C9Si (R3m)

This crystal was derived from Ge9Si (R3m; itself made from Ge by substitution) by replacing Ge by C.

The geometry is from r2SCAN (our DFT code, 500 eV cutoff) under symmetry constraints. Values from the hybrid HSE06 (our DFT code), PBEsol (our DFT code) and the machine-learned potential PET-OMat-S follow a separate relaxation.

Computing times, on virtual CPUs of a shared AMD EPYC server
Method | k-points | One run
r2SCAN (our DFT code) | 12×12×12 | 63 s on 1 CPU
PBEsol (our DFT code) | 12×12×12 | 35 s on 1 CPU
MS-B86bl (VASP) | 12×12×12 | not given
r2SCAN (our DFT code, second run) | 12×12×12 | 42 s on 1 CPU
M06-SX (VASP) | 7×7×7 | not given
HSE06 (our DFT code) | 11×11×11 | 45 s on 8 CPUs
PET-OMat-S | n/a | under 1 s on 1 CPU
One run is the wall time to compute the 10-atom cell from scratch, at fixed geometry with those k-points, plus any analysis of its bands, orbitals and charges, which differs between methods.

The formation energy's elemental references include diamond-cubic C.

data_C9Si
_symmetry_space_group_name_H-M 'R3m'
_symmetry_Int_Tables_number 160
_cell_length_a 2.638
_cell_length_b 2.638
_cell_length_c 32.642
_cell_angle_alpha 90
_cell_angle_beta 90
_cell_angle_gamma 120
loop_
_atom_site_label
_atom_site_fract_x
_atom_site_fract_y
_atom_site_fract_z
Si1 0 0 0.9992
C1 0 0 0.6416
C2 0 0 0.5948
C3 0 0 0.2457
C4 0 0 0.1987
C5 0 0 0.8497
C6 0 0 0.8026
C7 0 0 0.4537
C8 0 0 0.4065
C9 0 0 0.0576

Band gap (eV): r2SCAN gives 1.24, HSE06 gives 1.74, PBEsol gives 0.53
Formation energy (eV/atom): r2SCAN gives 0.294, HSE06 gives 0.314, PBEsol gives 0.296, PET-OMat-S gives 0.278
Volume per atom (Å³): r2SCAN gives 6.56, HSE06 gives 6.47, PBEsol gives 6.51, PET-OMat-S gives 6.58
Bulk modulus (GPa): PET-OMat-S gives 344
Highest phonon at Γ (cm⁻¹): r2SCAN gives 1301, PBEsol gives 1281, PET-OMat-S gives 1282

In r2SCAN the gap is indirect; the valence edge is mainly C p; the conduction edge is mainly Si p, C s and C p.

At 0 K, r2SCAN finds no imaginary vibration at the zone centre. In r2SCAN it is unstable against its elements.